Relaxed structures: P2Se5

In P2Se5, every P atom was replaced by As or Sb. Each began in the structure of P2Se5, and the atoms and the lattice relaxed within its symmetry.

P2Se5 (Fdd2), relaxed in PBE+D3(BJ) (VASP):
{"group": "Fdd2", "cell": {"a": 9.995, "b": 22.32, "c": 6.819}, "sites": [["P", "16b", 0.0903, 0.4251, 0.9009], ["Se", "8a", 0, 0, 0.2016], ["Se", "16b", 0.015, 0.1652, 0.3774], ["Se", "16b", 0.1041, 0.1892, 0.9429]]}

P2Se5 (Fdd2), relaxed in rev-vdW-DF2 (CP2K):
{"group": "Fdd2", "cell": {"a": 10.219, "b": 22.501, "c": 6.834}, "sites": [["P", "16b", 0.092, 0.4252, 0.8995], ["Se", "8a", 0, 0, 0.1961], ["Se", "16b", 0.0046, 0.1675, 0.3793], ["Se", "16b", 0.1036, 0.189, 0.9451]]}

As2Se5 (Fdd2), relaxed in PBE+D3(BJ) (VASP):
{"group": "Fdd2", "cell": {"a": 9.871, "b": 22.632, "c": 6.933}, "sites": [["As", "16b", 0.095, 0.2244, 0.5821], ["Se", "8a", 0, 0, 0.0703], ["Se", "16b", 0.0313, 0.182, 0.0729], ["Se", "16b", 0.0587, 0.3362, 0.8818]]}

As2Se5 (Fdd2), relaxed in rev-vdW-DF2 (CP2K) (doubtful: it relaxed to a cell whose proportions differ from the given one's by over 8%):
{"group": "Fdd2", "cell": {"a": 9.793, "b": 23.062, "c": 7.406}, "sites": [["As", "16b", 0.0917, 0.2236, 0.5736], ["Se", "8a", 0, 0, 0.0768], ["Se", "16b", 0.0296, 0.1819, 0.0847], ["Se", "16b", 0.0695, 0.3318, 0.8753]]}

Sb2Se5 (Fdd2), relaxed in PBEsol (GPAW):
{"group": "Fdd2", "cell": {"a": 10.296, "b": 23.214, "c": 6.98}, "sites": [["Sb", "16b", 0.0897, 0.2199, 0.6029], ["Se", "8a", 0, 0, 0.084], ["Se", "16b", 0.0436, 0.1832, 0.0666], ["Se", "16b", 0.0589, 0.3392, 0.8605]]}

As2Se5 (Fdd2), held on the lattice of P2Se5, relaxed in PBEsol (GPAW):
{"group": "Fdd2", "cell": {"a": 10.125, "b": 22.529, "c": 6.917}, "sites": [["As", "16b", 0.1235, 0.4252, 0.849], ["Se", "8a", 0, 0, 0.1839], ["Se", "16b", 0.0854, 0.2999, 0.9449], ["Se", "16b", 0.0913, 0.195, 0.9361]]}

As2Se5 (Fdd2), held on the lattice of P2Se5, relaxed in PBE+D3(BJ) (VASP):
{"group": "Fdd2", "cell": {"a": 9.994, "b": 22.321, "c": 6.818}, "sites": [["As", "16b", 0.1249, 0.4231, 0.8463], ["Se", "8a", 0, 0, 0.1829], ["Se", "16b", 0.0841, 0.1903, 0.9419], ["Se", "16b", 0.0871, 0.297, 0.9423]]}

As2Se5 (Fdd2), held on the lattice of P2Se5, relaxed in rev-vdW-DF2 (CP2K):
{"group": "Fdd2", "cell": {"a": 10.218, "b": 22.5, "c": 6.833}, "sites": [["As", "16b", 0.1249, 0.4232, 0.8433], ["Se", "8a", 0, 0, 0.178], ["Se", "16b", 0.0863, 0.1897, 0.9442], ["Se", "16b", 0.0871, 0.2967, 0.9455]]}
